Computed properties of Fe2Co3ZnO8 (Imm2)

Fe2Co3ZnO8 was derived from Fe5ZnO8 (F-43m) by replacing 60% of the Fe by Co in an ordered pattern.

VASP relaxed the cell in PBEsol, with PBE PAW potentials (O, Fe, Co, Zn), a 520 eV cutoff, Gaussian smearing of 0.1 eV. That geometry also served for RPBE (GPAW). A copy was also relaxed with the machine-learned potential MACE-MPA-0.

Computing times, on virtual CPUs of a shared server
Method | k-points | One run
PBEsol (VASP) | 7×7×7 | not given
RPBE (GPAW) | 7×7×7 | 8.4 min on 8 CPUs
MACE-MPA-0 | n/a | under 1 s on 1 CPU
One run is the wall time to compute the 14-atom cell from scratch, at fixed geometry with those k-points, plus any analysis of its bands, orbitals and charges, which differs between methods.

The density of states is a broadened average over interpolated bands, and can be 20% or more from the value at the Fermi level itself. PBEsol often misses the gap of magnetic compounds like this one. Bulk Fe2Co3ZnO8 was computed with parallel spins. At its relaxed geometry under PBEsol, one antiparallel start ends about 20 meV per magnetic atom higher, and no other order was tried.

Orthorhombic, Imm2 (No. 44), with a = 5.597 Å, b = 5.720 Å, c = 8.098 Å
O 4d (0, 0.232, 0.111), 4c (0.225, 0, 0.888), 4c (0.276, 0, 0.359), 4d (0, 0.278, 0.641)
Co 2b (0, 1/2, 0.251), 4d (0, 0.250, 0.875)
Fe 4c (0.245, 0, 0.124)
Zn 2a (0, 0, 0.503)

Property | Method and value
Formation energy (eV/atom) | PBEsol gives −1.239
Spin moment per atom (μB) | PBEsol gives 0.36, RPBE gives 0.36
Volume per atom (Å³) | PBEsol gives 9.26, MACE-MPA-0 gives 10.73
Bulk modulus (GPa) | MACE-MPA-0 gives 131
Density of states within 0.4 eV of E_F (states/eV per atom) | PBEsol gives 0.52, RPBE gives 0.43

It has no band gap in PBEsol, and the states at the Fermi level are mainly Fe d and Co d.

At 0 K, MACE-MPA-0 finds no imaginary vibration at the zone centre. Its PBEsol energy of mixing from Fe5ZnO8 and Co5ZnO8 in the F-43m structure is +8 meV/atom.